Monoclinic Sb4STe5 from first principles

The starting structure is that of Sb2Te3 (R-3m), with 1/6 of the Te replaced by S in one ordered arrangement.

Method
Structure relaxed by HSE06+D3 in the program VASP. Relaxed separately: r2SCAN+D3(BJ) (our DFT code) and the machine-learned potential SevenNet-0+D3(BJ).

Computing times, on virtual CPUs of a shared AMD EPYC server
Method | k-points | One run
HSE06+D3 (VASP) | 4×2×4 | not given
r2SCAN+D3(BJ) (our DFT code) | 6×4×6 | 3.1 min on 1 CPU
r2SCAN+D4 (our DFT code) | 6×4×6 | 87 s on 1 CPU
HLE17 (VASP) | 6×4×6 | not given
HSEsol (VASP) | 3×2×3 | not given
G0W0@r2SCAN (VASP) | 4×3×4 | not given
SevenNet-0+D3(BJ) | n/a | under 1 s on 1 CPU
One run is the wall time to compute the 10-atom cell from scratch, at fixed geometry with those k-points, plus any analysis of its bands, orbitals and charges, which differs between methods. Semilocal runs correct the energies, forces and stresses of HSE06+D3 (VASP) for a coarse k-mesh, and a single run's time leaves them out.

Spin-orbit coupling is left out of the properties listed below, though the crystal holds Sb and Te. The formation energy's elemental references include the S8 molecule. HSE06+D3 (VASP): In tests on layered crystals, this functional mostly had a layer's own lattice within 1%, but put the layers 2 to 3% too far apart. The HSE06+D3 k-mesh is coarse, which can put its gap about 0.05 eV off.

Structure
data_Sb4STe5
_symmetry_space_group_name_H-M 'Cm'
_symmetry_Int_Tables_number 8
_cell_length_a 20.662
_cell_length_b 4.196
_cell_length_c 7.263
_cell_angle_alpha 90
_cell_angle_beta 97.29
_cell_angle_gamma 90
loop_
_atom_site_label
_atom_site_fract_x
_atom_site_fract_y
_atom_site_fract_z
S1 0.1609 0 0.3948
Sb1 0.91 0 0.2981
Sb2 0.5941 0 0.2114
Sb3 0.3976 0 0.7995
Sb4 0.1062 0 0.6878
Te1 0.3213 0 0.1098
Te2 0.0042 0 0.0015
Te3 0.6844 0 0.8956
Te4 0.8194 0 0.5967
Te5 0.5019 0 0.5048

Properties
Property | HSE06+D3 | r2SCAN+D3(BJ) | SevenNet-0+D3(BJ)
Band gap (eV) | 0.39 | 0.24 | n/a
Formation energy (eV/atom) | n/a | −0.144 | −0.160
Volume per atom (Å³) | 31.23 | 31.51 | 30.24
Bulk modulus (GPa) | n/a | n/a | 41

In HSE06+D3 the gap is direct; the valence edge is mainly Te p and Sb s; the conduction edge is mainly Sb p.

Stability
At 0 K, SevenNet-0+D3(BJ) finds no imaginary vibration in a supercell of 80 atoms.